Crystal record: HgAlSI (P3m1)

HgAlSI was derived from HgAlSCl (Cm) by replacing Cl by I.

VASP relaxed the cell in HSE06+D3, with PBE PAW potentials (Al, S, I_GW, Hg), a 520 eV cutoff, Gaussian smearing of 0.02 eV, 25% exact exchange screened at 0.2 1/Å, and energies, forces and stresses corrected to twice the k-points along each axis by r2SCAN's change. That geometry also served for RPA@r2SCAN (VASP). A copy was also relaxed with r2SCAN+D3(BJ) (our DFT code).

Computing times, on virtual CPUs of a shared AMD EPYC server
Method | k-points | One run
HSE06+D3 (VASP) | 5×5×2 | not given
r2SCAN+D3(BJ) (our DFT code) | 9×9×3 | 27 s on 1 CPU
r2SCAN (VASP) | 9×9×3 | not given
DD-RSH-CAM (VASP) | 5×5×2 | not given
RPA@r2SCAN (VASP) | n/a | not given
One run is the wall time to compute the 4-atom cell from scratch, at fixed geometry with those k-points, plus any analysis of its bands, orbitals and charges, which differs between methods. One run of DD-RSH-CAM (VASP) leaves out the run for its permittivity. Semilocal runs correct the energies, forces and stresses of HSE06+D3 (VASP) for a coarse k-mesh, and a single run's time leaves them out. The RPA's time for a cell covers about twenty starts of its program, on the primitive cell and several k-meshes, which count as one run.

Spin-orbit coupling is left out of the properties listed below, though the crystal holds Hg and I. The formation energy's elemental references include the I2 molecule and the S8 molecule. The RPA's numerical error is about 5 meV per atom in a crystal with a clear gap and 15 in one without, or at times three times that, so it doesn't resolve smaller differences. HSE06+D3 (VASP): In tests on layered crystals, this functional mostly had a layer's own lattice within 1%, but put the layers 2 to 3% too far apart. The HSE06+D3 k-mesh is coarse, which can put its gap about 0.05 eV off.

The crystal is trigonal (P3m1). Its primitive cell in extended XYZ format, in Å:
4
Lattice="3.233 -1.8763 0.3297 3.233 1.8763 0.3297 -1.0194 0 9.9958" pbc="T T T"
Al 4.601 0 4.733
S 2.538 0 3.605
I 4.353 0 7.165
Hg -0.297 0 10.053

At 0 K, HSE06+D3 finds no imaginary vibration at the zone centre, though the machine-learned potential PET-MAD-S 1.6+D3(BJ) finds a vibration that is very soft or unstable.

Property | HSE06+D3 | r2SCAN+D3(BJ) | RPA@r2SCAN
Band gap (eV) | 1.50 | 1.15 | n/a
Formation energy (eV/atom) | n/a | −0.759 | −0.832
Volume per atom (Å³) | 30.63 | 29.20 | n/a
Harmonic-mean electron mass (m_e) | n/a | 0.259 | n/a

In HSE06+D3 the gap is direct; the valence edge is mainly I p; the conduction edge is mainly Al s and S s. rVV10 in our DFT code disagrees on the band gap, giving 0.41 eV. All-electron LDA in the program Elk disagrees on the band gap, giving 0.42 eV.